Relaxed structures: ZnSiN2

In ZnSiN2, every Zn atom was replaced by Mg or Cd. Each began in the structure of ZnSiN2, and the atoms and the lattice relaxed within its symmetry.

ZnSiN2 (P3m1), relaxed in PBE (Quantum ESPRESSO):
{"group": "P3m1", "cell": {"a": 3.07, "c": 5.266}, "sites": [["N", "1a", 0, 0, 0.8368], ["N", "1c", "2/3", "1/3", 0.397], ["Si", "1a", 0, 0, 0.522], ["Zn", "1c", "2/3", "1/3", 0.9941]]}

CdSiN2 (P3m1), relaxed in PBE (Quantum ESPRESSO):
{"group": "P3m1", "cell": {"a": 3.153, "c": 5.794}, "sites": [["Cd", "1c", "2/3", "1/3", 0.0106], ["N", "1a", 0, 0, 0.8059], ["N", "1c", "2/3", "1/3", 0.41], ["Si", "1a", 0, 0, 0.5235]]}

CdSiN2 (P3m1), held on the lattice of ZnSiN2, relaxed in PBE (Quantum ESPRESSO):
{"group": "P3m1", "cell": {"a": 3.07, "c": 5.266}, "sites": [["Cd", "1c", "2/3", "1/3", 0.0142], ["N", "1a", 0, 0, 0.8128], ["N", "1c", "2/3", "1/3", 0.4112], ["Si", "1a", 0, 0, 0.5119]]}
